TiPtNiHg (I-4m2)

TiPtNiHg was built from TiPtNiZn (I-4m2) by replacing Zn by Hg.

How was it computed?
VASP relaxed the cell in r2SCAN, with PBE PAW potentials (Ti_sv, Ni, Pt, Hg), a 450 eV cutoff, Gaussian smearing of 0.1 eV. That geometry also served for the hybrid HSE06 (VASP). A copy was also relaxed with PBEsol (GPAW) and the machine-learned potential SevenNet-0.

Computing times, on virtual CPUs of a shared Intel Xeon server
Method | k-points | One run
r2SCAN (VASP) | 14×14×14 | not given
r2SCAN (GPAW) | 14×14×14 | 4.2 min on 8 CPUs
PBEsol (GPAW) | 14×14×14 | 2 min on 6 CPUs
LAK (VASP) | 14×14×14 | not given
HSE06 (VASP) | 12×12×12 | not given
SevenNet-0 | n/a | under 1 s on 1 CPU
One run is the wall time to compute the 4-atom cell from scratch, at fixed geometry with those k-points, plus any analysis of its bands, orbitals and charges, which differs between methods. HSE06 (VASP) takes its exact exchange from every second k-point along each axis.

The properties listed below are for a state with no moment on Ni. The Fermi velocity is from interpolated bands, which at times puts it 10 to 20% too low. HSE06 tends to make a metal's bands too wide and its moments too large, so a GGA is often nearer to measurement. The density of states is a broadened average over interpolated bands, and can be 20% or more from the value at the Fermi level itself.

Where are the atoms?
The crystal is tetragonal (I-4m2). Its primitive cell in extended XYZ format, in Å:
4
Lattice="-1.9963 1.9963 3.8234 1.9963 -1.9963 3.8234 1.9963 1.9963 -3.8234" pbc="T T T"
Ti 0 0 0
Ni 1.996 0 1.912
Hg 0 0 3.823
Pt 0 1.996 1.912

What does the calculation predict?
Property | r2SCAN | HSE06 | PBEsol | SevenNet-0
Formation energy (eV/atom) | −0.360 | n/a | −0.395 | −0.373
Volume per atom (Å³) | 15.24 | n/a | 14.90 | 15.66
Bulk modulus (GPa) | n/a | n/a | n/a | 174
Density of states at E_F (states/eV per atom) | 0.83 | 0.39 | 0.97 | n/a
Mean Fermi velocity (10⁵ m/s) | 1.5 | 1.8 | 1.5 | n/a

It has no band gap in r2SCAN, and the states at the Fermi level are mainly Ti d and Ni d. It has none in HSE06 either. BEEF-vdW in the program VASP disagrees on the formation energy, giving −0.229 eV/atom.

What is known of its stability?
At 0 K, SevenNet-0 finds no imaginary vibration in a supercell of 32 atoms.